Relaxed structures: Ti

The amount of Mg in Ti was varied, by putting it in place of one Ti atom in cells of 36, 24 and 16 atoms. In each cell the atoms and the lattice relaxed.

Mg substituting for Ti in Ti (P63/mmc), 2.78% Mg, relaxed in r2SCAN (VASP):
{"group": "P-6m2", "cell": {"a": 8.811, "c": 9.303}, "sites": [["Mg", "1a", 0, 0, 0], ["Ti", "1b", 0, 0, 0.5], ["Ti", "1c", "1/3", "2/3", 0], ["Ti", "1d", "1/3", "2/3", 0.5], ["Ti", "1e", "2/3", "1/3", 0], ["Ti", "1f", "2/3", "1/3", 0.5], ["Ti", "6l", 0.3354, 0.0023, 0], ["Ti", "6m", 0.0002, 0.3338, 0.5], ["Ti", "6n", 0.1107, 0.5554, 0.2502], ["Ti", "6n", 0.1123, 0.2246, 0.2526], ["Ti", "6n", 0.4447, 0.2223, 0.2518]]}

Mg substituting for Ti in Ti (P63/mmc), 2.78% Mg, relaxed in PBE (VASP):
{"group": "P-6m2", "cell": {"a": 8.806, "c": 9.311}, "sites": [["Mg", "1a", 0, 0, 0], ["Ti", "1b", 0, 0, 0.5], ["Ti", "1c", "1/3", "2/3", 0], ["Ti", "1d", "1/3", "2/3", 0.5], ["Ti", "1e", "2/3", "1/3", 0], ["Ti", "1f", "2/3", "1/3", 0.5], ["Ti", "6l", 0.3358, 0.0022, 0], ["Ti", "6m", 0.0002, 0.3337, 0.5], ["Ti", "6n", 0.1106, 0.5553, 0.2505], ["Ti", "6n", 0.1126, 0.2251, 0.2529], ["Ti", "6n", 0.4446, 0.2223, 0.2517]]}

Mg substituting for Ti in Ti (P63/mmc), 4.17% Mg, relaxed in r2SCAN (VASP):
{"group": "R32", "cell": {"a": 10.183, "c": 13.96}, "sites": [["Mg", "3a", 0, 0, 0], ["Ti", "6c", 0, 0, 0.3289], ["Ti", "9d", 0, 0.4986, 0], ["Ti", "9e", 0, 0.1641, 0.5], ["Ti", "9e", 0, 0.6656, 0.5], ["Ti", "18f", 0.0018, 0.5029, 0.332], ["Ti", "18f", 0.0028, 0.1712, 0.8322]]}

Mg substituting for Ti in Ti (P63/mmc), 4.17% Mg, relaxed in PBE (VASP):
{"group": "R32", "cell": {"a": 10.182, "c": 13.958}, "sites": [["Mg", "3b", 0, 0, 0.5], ["Ti", "6c", 0, 0, 0.1705], ["Ti", "9d", 0, 0.1642, 0], ["Ti", "9d", 0, 0.6656, 0], ["Ti", "9e", 0, 0.4988, 0.5], ["Ti", "18f", 0.0023, 0.5031, 0.832], ["Ti", "18f", 0.0031, 0.1717, 0.332]]}

Mg substituting for Ti in Ti (P63/mmc), 6.25% Mg, relaxed in r2SCAN (VASP):
{"group": "Fmm2", "cell": {"a": 9.332, "b": 11.771, "c": 10.177}, "sites": [["Mg", "4a", 0, 0, 0.9589], ["Ti", "4a", 0, 0, 0.459], ["Ti", "8b", 0.25, 0.25, 0.291], ["Ti", "8c", 0, 0.1236, 0.2108], ["Ti", "8c", 0, 0.1273, 0.7076], ["Ti", "8c", 0, 0.2496, 0.4567], ["Ti", "8d", 0.25, 0, 0.791], ["Ti", "16e", 0.2479, 0.1264, 0.542]]}

Mg substituting for Ti in Ti (P63/mmc), 6.25% Mg, relaxed in PBE (VASP):
{"group": "Fmm2", "cell": {"a": 9.352, "b": 11.756, "c": 10.169}, "sites": [["Mg", "4a", 0, 0, 0.9587], ["Ti", "4a", 0, 0, 0.4588], ["Ti", "8b", 0.25, 0.25, 0.2913], ["Ti", "8c", 0, 0.1239, 0.211], ["Ti", "8c", 0, 0.1273, 0.7072], ["Ti", "8c", 0, 0.249, 0.4568], ["Ti", "8d", 0.2493, 0, 0.2903], ["Ti", "16e", 0.2477, 0.1267, 0.5424]]}
